Relaxed structures: Ba3STeSe

In Ba3STeSe, a fraction x of the Ba atoms was replaced by Sr. Every composition used one cell of 12 atoms with 6 of these sites, and the atoms and the lattice relaxed.

Ba3STeSe (P2/m), relaxed in r2SCAN (VASP):
{"group": "P2/m", "cell": {"a": 8.219, "b": 4.743, "c": 11.646, "beta": 90.0}, "sites": [["Ba", "1a", 0, 0, 0], ["Ba", "1e", 0.5, 0.5, 0], ["Ba", "2m", 0.3259, 0, 0.3445], ["Ba", "2n", 0.1593, 0.5, 0.6506], ["S", "1c", 0, 0, 0.5], ["S", "1h", 0.5, 0.5, 0.5], ["Se", "2n", 0.1656, 0.5, 0.1723], ["Te", "2m", 0.3328, 0, 0.8246]]}

Ba3STeSe (P2/m), relaxed in PBEsol (GPAW):
{"group": "P2/m", "cell": {"a": 8.111, "b": 4.68, "c": 11.501, "beta": 90.0}, "sites": [["Ba", "1a", 0, 0, 0], ["Ba", "1e", 0.5, 0.5, 0], ["Ba", "2m", 0.3259, 0, 0.3447], ["Ba", "2n", 0.1594, 0.5, 0.6505], ["S", "1c", 0, 0, 0.5], ["S", "1h", 0.5, 0.5, 0.5], ["Se", "2n", 0.1658, 0.5, 0.172], ["Te", "2m", 0.3329, 0, 0.8245]]}

Ba3STeSe (P2/m), relaxed in PBEsol+D3(BJ) (SIESTA):
{"group": "P2/m", "cell": {"a": 7.999, "b": 4.617, "c": 11.355, "beta": 90.01}, "sites": [["Ba", "1a", 0, 0, 0], ["Ba", "1e", 0.5, 0.5, 0], ["Ba", "2m", 0.3256, 0, 0.345], ["Ba", "2n", 0.1591, 0.5, 0.6502], ["S", "1c", 0, 0, 0.5], ["S", "1h", 0.5, 0.5, 0.5], ["Se", "2n", 0.1659, 0.5, 0.1717], ["Te", "2m", 0.333, 0, 0.824]]}

Ba2SrSTeSe (Pm), relaxed in PBEsol (GPAW):
{"group": "Pm", "cell": {"a": 7.994, "b": 4.587, "c": 11.301, "beta": 90.44}, "sites": [["Ba", "1a", 0, 0, 0.9985], ["Ba", "1a", 0.3257, 0, 0.3462], ["Ba", "1a", 0.6751, 0, 0.6568], ["Ba", "1b", 0.8411, 0.5, 0.3487], ["S", "1a", 0.0077, 0, 0.5079], ["S", "1b", 0.4936, 0.5, 0.5032], ["Se", "1b", 0.1702, 0.5, 0.1688], ["Se", "1b", 0.835, 0.5, 0.8272], ["Sr", "1b", 0.1619, 0.5, 0.6545], ["Sr", "1b", 0.4972, 0.5, 0.9964], ["Te", "1a", 0.3336, 0, 0.8247], ["Te", "1a", 0.6589, 0, 0.1672]]}

Ba3Sr3S2Te2Se2 (P2/m), relaxed in PBEsol (GPAW):
{"group": "P2/m", "cell": {"a": 7.888, "b": 4.589, "c": 11.231, "beta": 90.65}, "sites": [["Ba", "1e", 0.5, 0.5, 0], ["Ba", "2n", 0.1594, 0.5, 0.3508], ["S", "1c", 0, 0, 0.5], ["S", "1h", 0.5, 0.5, 0.5], ["Se", "2n", 0.1662, 0.5, 0.8276], ["Sr", "1a", 0, 0, 0], ["Sr", "2m", 0.3262, 0, 0.6565], ["Te", "2m", 0.3318, 0, 0.1754]]}

Ba3Sr3S2Te2Se2 (P2/m), relaxed in PBEsol+D3(BJ) (SIESTA):
{"group": "P2/m", "cell": {"a": 7.788, "b": 4.532, "c": 11.091, "beta": 90.6}, "sites": [["Ba", "1e", 0.5, 0.5, 0], ["Ba", "2n", 0.1589, 0.5, 0.3512], ["S", "1c", 0, 0, 0.5], ["S", "1h", 0.5, 0.5, 0.5], ["Se", "2n", 0.166, 0.5, 0.828], ["Sr", "1a", 0, 0, 0], ["Sr", "2m", 0.3261, 0, 0.6562], ["Te", "2m", 0.3319, 0, 0.1759]]}

BaSr5S2Te2Se2 (Pm), relaxed in PBEsol (GPAW):
{"group": "Pm", "cell": {"a": 7.743, "b": 4.479, "c": 10.99, "beta": 90.22}, "sites": [["Ba", "1b", 0.8411, 0.5, 0.6501], ["S", "1a", 0.0078, 0, 0.4918], ["S", "1b", 0.493, 0.5, 0.4968], ["Se", "1b", 0.1716, 0.5, 0.8317], ["Se", "1b", 0.8341, 0.5, 0.1728], ["Sr", "1a", 0.0003, 0, 0.0012], ["Sr", "1a", 0.3263, 0, 0.6542], ["Sr", "1a", 0.6749, 0, 0.3417], ["Sr", "1b", 0.1609, 0.5, 0.3463], ["Sr", "1b", 0.4981, 0.5, 0.0046], ["Te", "1a", 0.3324, 0, 0.1756], ["Te", "1a", 0.6595, 0, 0.8332]]}

Sr3STeSe (P2/m), relaxed in PBEsol (GPAW):
{"group": "P2/m", "cell": {"a": 7.67, "b": 4.427, "c": 10.88, "beta": 90.0}, "sites": [["S", "1c", 0, 0, 0.5], ["S", "1h", 0.5, 0.5, 0.5], ["Se", "2n", 0.1656, 0.5, 0.8274], ["Sr", "1a", 0, 0, 0], ["Sr", "1e", 0.5, 0.5, 0], ["Sr", "2m", 0.3255, 0, 0.6549], ["Sr", "2n", 0.159, 0.5, 0.3498], ["Te", "2m", 0.3329, 0, 0.1756]]}

Sr3STeSe (P2/m), relaxed in PBEsol+D3(BJ) (SIESTA):
{"group": "P2/m", "cell": {"a": 7.576, "b": 4.373, "c": 10.743, "beta": 90.0}, "sites": [["S", "1c", 0, 0, 0.5], ["S", "1h", 0.5, 0.5, 0.5], ["Se", "2n", 0.1658, 0.5, 0.8278], ["Sr", "1a", 0, 0, 0], ["Sr", "1e", 0.5, 0.5, 0], ["Sr", "2m", 0.3252, 0, 0.6546], ["Sr", "2n", 0.1587, 0.5, 0.35], ["Te", "2m", 0.3329, 0, 0.176]]}
